Relaxed structures: SmO

In SmO, every Sm atom was replaced by Fe, Zr or La. Each began in the structure of SmO, and the atoms and the lattice relaxed within its symmetry.

LaO (Fm-3m), held on the lattice of SmO, relaxed in PBEsol (VASP):
{"group": "Fm-3m", "cell": {"a": 4.944}, "sites": [["La", "4a", 0, 0, 0], ["O", "4b", 0, 0, 0.5]]}
